Relaxed structures: Pb4C3Ge

Biaxial strain was applied to Pb4C3Ge in the (001) plane. Positive strain is tensile. Indices refer to the conventional cell of the ordered crystal (P-4m2). The atoms and the rest of the lattice relaxed, so that the only stress is the imposed one.

Pb4C3Ge (P-4m2), -3% biaxial strain in the (001) plane, relaxed in PBEsol (VASP):
{"group": "P-4m2", "cell": {"a": 3.724, "c": 12.301}, "sites": [["C", "1d", 0, 0, 0.5], ["C", "2f", 0.5, 0.5, 0.2816], ["Ge", "1a", 0, 0, 0], ["Pb", "2g", 0, 0.5, 0.3916], ["Pb", "2g", 0, 0.5, 0.8274]]}

Pb4C3Ge (P-4m2), -1.5% biaxial strain in the (001) plane, relaxed in PBEsol (VASP):
{"group": "P-4m2", "cell": {"a": 3.782, "c": 11.865}, "sites": [["C", "1d", 0, 0, 0.5], ["C", "2f", 0.5, 0.5, 0.2768], ["Ge", "1a", 0, 0, 0], ["Pb", "2g", 0, 0.5, 0.3895], ["Pb", "2g", 0, 0.5, 0.8344]]}

Pb4C3Ge (P-4m2), +1.5% biaxial strain in the (001) plane, relaxed in PBEsol (VASP):
{"group": "P-4m2", "cell": {"a": 3.897, "c": 11.453}, "sites": [["C", "1d", 0, 0, 0.5], ["C", "2f", 0.5, 0.5, 0.2762], ["Ge", "1a", 0, 0, 0], ["Pb", "2g", 0, 0.5, 0.3894], ["Pb", "2g", 0, 0.5, 0.8352]]}

Pb4C3Ge (P-4m2), +3% biaxial strain in the (001) plane, relaxed in PBEsol (VASP):
{"group": "P-4m2", "cell": {"a": 3.955, "c": 11.255}, "sites": [["C", "1d", 0, 0, 0.5], ["C", "2f", 0.5, 0.5, 0.2764], ["Ge", "1a", 0, 0, 0], ["Pb", "2g", 0, 0.5, 0.3895], ["Pb", "2g", 0, 0.5, 0.8353]]}

Pb4C3Ge (P-4m2), +3% biaxial strain in the (001) plane, other dimensions held, relaxed in PBEsol (VASP):
{"group": "P-4m2", "cell": {"a": 3.955, "c": 11.647}, "sites": [["C", "1d", 0, 0, 0.5], ["C", "2f", 0.5, 0.5, 0.2769], ["Ge", "1a", 0, 0, 0], ["Pb", "2g", 0, 0.5, 0.3898], ["Pb", "2g", 0, 0.5, 0.8341]]}
